Relaxed structures from a DFT study of K on Ga's site in GaAs (F-43m)

They can include metastable forms and reference structures, such as a clean host or a free molecule. Learned potentials proposed many of the starting structures, and made any amorphous part.

A periodic cell (As27Ga26K, charge -1, net moment 1 μB), relaxed in r2SCAN with forces of up to 0.19 eV/Å left:
54
Lattice="-8.502 0 8.502 0 8.502 8.502 -8.502 8.502 0" pbc="T T T"
Ga -5.552 2.818 2.803
Ga -8.295 5.624 2.852
Ga -11.4 8.46 2.98
As -4.182 4.271 4.239
As -7.015 7.107 4.275
As -9.882 9.911 4.252
Ga -8.42 2.934 5.559
Ga -5.574 5.689 5.682
Ga -8.484 8.49 5.677
Ga -11.304 11.334 5.673
As -7.035 4.284 7.06
As -9.911 7.081 7.08
As -4.144 7.108 7.117
As -12.756 9.919 7.072
As -7.05 9.908 7.094
As -9.88 12.757 7.097
Ga -11.279 2.906 8.405
Ga -8.476 5.675 8.488
Ga -11.339 8.505 8.49
Ga -5.618 8.495 8.513
Ga -14.303 11.195 8.501
Ga -8.48 11.324 8.514
Ga -11.464 13.954 8.542
K -1.029 8.011 8.655
As -15.785 9.781 9.764
As -9.896 4.277 9.911
As -12.763 7.106 9.902
As -7.058 7.09 9.918
As -9.906 9.911 9.917
As -4.125 9.894 9.877
As -12.911 12.589 9.912
As -6.983 12.723 9.875
As -10.466 14.818 10.656
Ga -14.244 8.591 11.229
Ga -11.302 5.725 11.31
Ga -8.466 8.524 11.341
Ga -16.951 11.29 11.261
Ga -11.368 11.293 11.329
Ga -14.196 14.129 11.351
As -12.803 9.896 12.72
As -7.014 9.949 12.718
As -15.624 12.728 12.742
As -9.952 12.777 12.702
As -9.886 7.116 12.758
As -12.859 15.579 12.838
Ga -11.286 8.617 14.126
Ga -14.167 11.345 14.146
Ga -16.924 14.218 14.19
Ga -11.353 14.171 14.178
Ga -14.236 16.98 14.237
As -9.91 10.164 15.381
As -12.773 12.768 15.573
As -15.641 15.664 15.652
Ga -14.172 14.232 16.911

A periodic cell (As27Ga26K), relaxed in HSE06:
54
Lattice="-8.502 0 8.502 0 8.502 8.502 -8.502 8.502 0" pbc="T T T"
Ga -2.846 0.484 2.821
Ga -5.733 3.037 2.783
Ga -8.596 5.625 3.074
As -4.251 4.358 4.233
As -7.1 7.154 4.247
As -9.858 10.101 4.337
Ga -5.436 0.16 5.425
Ga -2.8 3.04 5.715
Ga -5.693 5.719 5.672
Ga -8.521 8.527 5.682
As -12.672 9.988 7.032
As -7.078 4.237 7.064
As -9.915 7.075 7.07
As -4.267 7.156 7.078
As -7.115 9.984 7.091
As -9.884 12.969 7.156
Ga -14.076 5.737 8.39
Ga -5.812 2.667 8.467
Ga -8.501 5.642 8.485
Ga -11.321 8.519 8.467
Ga -5.706 8.528 8.494
Ga -8.527 11.416 8.505
Ga -3.095 5.627 8.578
K -8.693 15.733 8.673
As -15.802 9.746 9.734
As -4.36 10.1 9.835
As -9.928 4.263 9.912
As -7.084 7.076 9.898
As -12.758 7.151 9.895
As -9.908 9.944 9.894
As -12.882 12.551 9.877
As -7.173 12.962 9.868
As -10.701 15.268 10.688
Ga -8.428 2.8 11.21
Ga -14.25 8.624 11.237
Ga -5.722 5.557 11.254
Ga -11.318 5.746 11.301
Ga -8.481 8.52 11.304
Ga -11.362 11.289 11.349
As -12.544 15.374 12.529
As -9.911 7.153 12.741
As -7.043 9.983 12.66
As -15.606 12.69 12.703
As -12.769 9.869 12.754
As -9.891 12.553 12.869
Ga -8.402 5.742 14.054
Ga -14.157 11.33 14.139
Ga -11.254 8.627 14.233
Ga -11.274 14.056 14.211
Ga -8.48 11.172 14.297
As -15.183 15.581 15.168
As -12.723 12.687 15.593
As -9.746 9.747 15.783
Ga -11.224 11.3 16.911

A periodic cell (As27Ga26K, charge -1, net moment 1 μB), relaxed in HSE06:
54
Lattice="-8.502 0 8.502 0 8.502 8.502 -8.502 8.502 0" pbc="T T T"
Ga -2.825 0.23 2.825
Ga -5.679 2.959 2.798
Ga -8.527 5.591 3.004
As -4.235 4.341 4.232
As -7.083 7.142 4.235
As -9.87 10.04 4.269
Ga -5.539 0.139 5.543
Ga -2.798 2.964 5.675
Ga -11.312 5.664 5.662
Ga -5.676 5.718 5.669
Ga -8.507 8.539 5.66
Ga -8.517 2.73 5.79
As -7.076 4.263 7.077
As -9.908 7.111 7.073
As -4.241 7.141 7.079
As -12.707 10.007 7.066
As -7.083 9.968 7.08
As -9.868 12.89 7.097
Ga -11.234 2.817 8.422
Ga -14.08 5.72 8.407
Ga -5.78 2.74 8.518
Ga -2.997 5.601 8.523
Ga -8.492 5.683 8.492
Ga -11.323 8.547 8.474
Ga -5.665 8.538 8.502
Ga -8.498 11.397 8.495
K -8.705 15.888 8.749
As -15.761 9.81 9.766
As -9.914 4.284 9.913
As -7.071 7.109 9.909
As -12.755 7.157 9.898
As -9.903 9.962 9.905
As -4.273 10.035 9.871
As -12.859 12.636 9.897
As -7.099 12.886 9.871
As -10.619 15.054 10.621
Ga -8.421 2.829 11.238
Ga -5.654 5.669 11.312
Ga -11.312 5.753 11.306
Ga -8.473 8.545 11.321
Ga -14.232 8.639 11.254
Ga -11.348 11.34 11.35
As -9.902 7.158 12.75
As -7.065 10.002 12.711
As -15.572 12.737 12.694
As -12.683 15.612 12.691
As -12.751 9.904 12.755
As -9.896 12.628 12.87
Ga -8.411 5.725 14.074
Ga -14.147 11.362 14.145
Ga -11.255 8.635 14.234
As -15.281 15.552 15.276
As -12.693 12.729 15.578
As -9.76 9.792 15.768

A periodic cell (As27Ga26K, charge -2), relaxed in HSE06:
54
Lattice="-8.502 0 8.502 0 8.502 8.502 -8.502 8.502 0" pbc="T T T"
Ga -2.838 0.06 2.844
Ga -5.648 2.897 2.791
Ga -8.494 5.569 2.925
As -4.225 4.317 4.217
As -7.071 7.13 4.196
As -9.872 9.992 4.206
Ga -2.794 2.9 5.636
Ga -5.656 5.723 5.645
Ga -8.493 8.534 5.628
Ga -5.653 0.035 5.652
Ga -8.511 2.756 5.758
As -12.734 9.984 7.044
As -9.854 12.828 7.036
As -7.062 4.278 7.057
As -9.905 7.117 7.054
As -4.205 7.125 7.063
As -7.06 9.946 7.06
Ga -5.733 2.782 8.502
Ga -2.898 5.591 8.479
Ga -8.477 5.701 8.477
Ga -5.631 8.53 8.491
Ga -11.327 8.552 8.46
Ga -8.482 11.379 8.477
K -8.913 16.2 9.023
As -15.691 9.903 9.795
As -9.903 4.296 9.897
As -12.759 7.149 9.879
As -7.052 7.113 9.908
As -9.897 9.953 9.897
As -4.214 9.983 9.881
As -12.821 12.665 9.863
As -7.051 12.829 9.858
As -10.702 14.806 10.699
Ga -14.207 8.642 11.247
Ga -8.408 2.866 11.259
Ga -11.309 5.753 11.295
Ga -8.464 8.548 11.326
Ga -11.335 11.354 11.336
Ga -14.109 14.189 11.318
As -9.891 7.144 12.748
As -12.735 9.914 12.742
As -7.051 9.98 12.736
As -15.553 12.78 12.701
As -9.873 12.647 12.848
As -12.764 15.673 12.774
Ga -8.384 5.74 14.12
Ga -14.136 11.371 14.134
Ga -11.322 14.184 14.125
Ga -11.248 8.633 14.211
As -15.528 15.662 15.507
As -12.705 12.77 15.564
As -9.789 9.857 15.72
Ga -11.258 11.347 16.912
Ga -14.139 14.245 16.876

A periodic cell (As27Ga26K), relaxed in DD-RSH-CAM:
54
Lattice="-8.502 0 8.502 0 8.502 8.502 -8.502 8.502 0" pbc="T T T"
Ga -2.852 0.491 2.826
Ga -5.737 3.046 2.779
Ga -8.599 5.624 3.077
As -4.25 4.359 4.233
As -7.099 7.157 4.245
As -9.855 10.106 4.343
Ga -5.421 0.166 5.411
Ga -2.795 3.05 5.719
Ga -5.692 5.722 5.67
Ga -8.521 8.527 5.683
As -12.668 9.991 7.03
As -7.076 4.238 7.062
As -9.915 7.074 7.07
As -4.266 7.159 7.077
As -7.116 9.986 7.091
As -9.881 12.981 7.161
Ga -14.076 5.741 8.389
Ga -5.821 2.655 8.463
Ga -8.501 5.64 8.485
Ga -11.319 8.52 8.467
Ga -5.707 8.528 8.494
Ga -8.527 11.418 8.505
Ga -3.099 5.627 8.581
K -8.693 15.71 8.672
As -15.823 9.726 9.716
As -4.366 10.105 9.832
As -9.929 4.263 9.914
As -7.085 7.075 9.897
As -12.758 7.154 9.896
As -9.908 9.947 9.894
As -12.889 12.543 9.876
As -7.178 12.973 9.865
As -10.7 15.269 10.688
Ga -8.427 2.793 11.204
Ga -14.257 8.627 11.231
Ga -5.723 5.557 11.255
Ga -11.319 5.748 11.302
Ga -8.48 8.521 11.303
Ga -11.363 11.29 11.35
As -12.543 15.377 12.528
As -9.912 7.157 12.741
As -7.041 9.986 12.656
As -15.608 12.687 12.703
As -12.77 9.864 12.754
As -9.89 12.545 12.877
Ga -8.401 5.746 14.054
Ga -14.157 11.329 14.138
Ga -11.248 8.63 14.24
Ga -11.275 14.056 14.212
Ga -8.476 11.16 14.306
As -15.18 15.594 15.165
As -12.722 12.684 15.595
As -9.728 9.727 15.804
Ga -11.218 11.293 16.911

A periodic cell (As27Ga26K, charge -1, net moment 1 μB), relaxed in DD-RSH-CAM:
54
Lattice="-8.502 0 8.502 0 8.502 8.502 -8.502 8.502 0" pbc="T T T"
Ga -2.82 0.237 2.82
Ga -5.681 2.965 2.793
Ga -8.526 5.59 3.008
As -4.235 4.341 4.232
As -7.079 7.147 4.23
As -9.866 10.046 4.271
Ga -5.538 0.152 5.542
Ga -2.793 2.971 5.678
Ga -11.314 5.665 5.658
Ga -5.675 5.722 5.668
Ga -8.506 8.538 5.659
Ga -8.518 2.718 5.803
As -7.074 4.263 7.075
As -9.909 7.11 7.072
As -4.237 7.146 7.074
As -12.703 10.015 7.069
As -7.083 9.968 7.08
As -9.863 12.899 7.1
Ga -11.223 2.809 8.418
Ga -14.079 5.724 8.407
Ga -5.793 2.728 8.519
Ga -3 5.6 8.522
Ga -8.492 5.681 8.492
Ga -11.323 8.546 8.475
Ga -5.664 8.537 8.501
Ga -8.498 11.398 8.495
K -8.709 15.869 8.752
As -15.784 9.785 9.747
As -9.915 4.283 9.914
As -7.07 7.107 9.909
As -12.758 7.162 9.902
As -9.904 9.963 9.905
As -4.275 10.041 9.866
As -12.865 12.629 9.893
As -7.101 12.894 9.866
As -10.623 15.048 10.626
Ga -8.417 2.821 11.228
Ga -14.238 8.647 11.247
Ga -5.649 5.67 11.315
Ga -11.313 5.754 11.306
Ga -8.474 8.544 11.321
Ga -11.349 11.342 11.352
As -7.069 10.01 12.707
As -15.574 12.736 12.691
As -12.682 15.623 12.69
As -9.907 7.162 12.752
As -12.751 9.9 12.755
As -9.892 12.621 12.877
Ga -8.411 5.73 14.073
Ga -14.146 11.362 14.144
Ga -11.248 8.643 14.241
As -15.284 15.563 15.278
As -12.69 12.726 15.581
As -9.741 9.765 15.792

A periodic cell (As27Ga26K, charge -2), relaxed in DD-RSH-CAM:
54
Lattice="-8.502 0 8.502 0 8.502 8.502 -8.502 8.502 0" pbc="T T T"
Ga -2.833 0.065 2.839
Ga -5.649 2.901 2.788
Ga -8.492 5.566 2.929
As -4.225 4.318 4.217
As -7.068 7.136 4.189
As -9.868 9.996 4.205
Ga -2.791 2.903 5.636
Ga -5.655 5.728 5.643
Ga -8.493 8.534 5.627
Ga -5.658 0.042 5.657
Ga -8.51 2.744 5.77
As -12.731 9.988 7.045
As -9.849 12.834 7.035
As -7.061 4.28 7.055
As -9.907 7.116 7.053
As -4.2 7.13 7.059
As -7.059 9.946 7.06
Ga -5.744 2.773 8.5
Ga -2.899 5.59 8.476
Ga -8.477 5.699 8.478
Ga -5.629 8.529 8.491
Ga -11.328 8.551 8.461
Ga -8.482 11.38 8.477
K -8.921 16.182 9.033
As -15.715 9.882 9.773
As -9.905 4.295 9.898
As -7.051 7.112 9.91
As -12.763 7.151 9.881
As -9.897 9.953 9.897
As -4.213 9.988 9.877
As -12.825 12.659 9.859
As -7.05 12.837 9.852
As -10.709 14.798 10.707
Ga -8.404 2.861 11.25
Ga -14.214 8.65 11.238
Ga -11.31 5.755 11.295
Ga -8.465 8.547 11.326
Ga -11.336 11.354 11.337
Ga -14.103 14.189 11.318
As -12.735 9.909 12.742
As -7.052 9.985 12.734
As -15.554 12.78 12.699
As -9.893 7.146 12.751
As -12.764 15.681 12.775
As -9.869 12.64 12.854
Ga -8.38 5.747 14.122
Ga -14.134 11.372 14.132
Ga -11.322 14.184 14.121
Ga -11.238 8.641 14.219
As -15.543 15.68 15.52
As -12.703 12.77 15.566
As -9.766 9.834 15.746
Ga -11.249 11.341 16.907
Ga -14.141 14.253 16.871
